Relaxed structures: PtAu

Films of PtAu with (11-20) faces were cut to different thicknesses. Each has the bulk's composition, and bare surfaces. Indices refer to the conventional cell of the ordered crystal (R-3m). On the cubic axes of the simpler crystal in which Pt and Au aren't told apart, (11-20) is of the type {110}. The in-plane lattice was held at the bulk's, and all atoms relaxed.

The (11-20) surface of PtAu (R-3m), 4.2 Å film, relaxed in PBEsol (VASP):
6
Lattice="4.9538 0.0128 0 -1.5973 4.5838 0 0 0 15.8076" pbc="T T F"
Au -0.799 2.292 6.495
Pt 2.477 0.006 6.633
Au 0 0 7.904
Pt 1.678 2.298 7.904
Pt 2.477 0.006 9.174
Au -0.799 2.292 9.312

The (11-20) surface of PtAu (R-3m), 5.6 Å film, relaxed in PBEsol (VASP):
8
Lattice="4.9538 0.0128 0 -1.5973 4.5838 0 0 0 17.2115" pbc="T T F"
Au -0.799 2.292 6.509
Pt 2.477 0.006 6.69
Au 0 0 7.806
Pt 1.678 2.298 7.81
Pt 2.477 0.006 9.401
Au -0.799 2.292 9.406
Pt 1.678 2.298 10.522
Au 0 0 10.702

The (11-20) surface of PtAu (R-3m), 7.0 Å film, relaxed in PBEsol (VASP):
10
Lattice="4.9538 0.0128 0 -1.5973 4.5838 0 0 0 18.6153" pbc="T T F"
Au -0.799 2.292 6.497
Pt 2.477 0.006 6.709
Au 0 0 7.806
Pt 1.678 2.298 7.866
Pt 2.477 0.006 9.308
Au -0.799 2.292 9.308
Pt 1.678 2.298 10.749
Au 0 0 10.809
Pt 2.477 0.006 11.907
Au -0.799 2.292 12.118

The (11-20) surface of PtAu (R-3m), 8.4 Å film, relaxed in PBEsol (VASP):
12
Lattice="4.9538 0.0128 0 -1.5973 4.5838 0 0 0 20.0191" pbc="T T F"
Au -0.799 2.292 6.486
Pt 2.477 0.006 6.711
Au 0 0 7.787
Pt 1.678 2.298 7.908
Pt 2.477 0.006 9.341
Au -0.799 2.292 9.318
Au 0 0 10.701
Pt 1.678 2.298 10.678
Pt 2.477 0.006 12.111
Au -0.799 2.292 12.232
Pt 1.678 2.298 13.308
Au 0 0 13.533
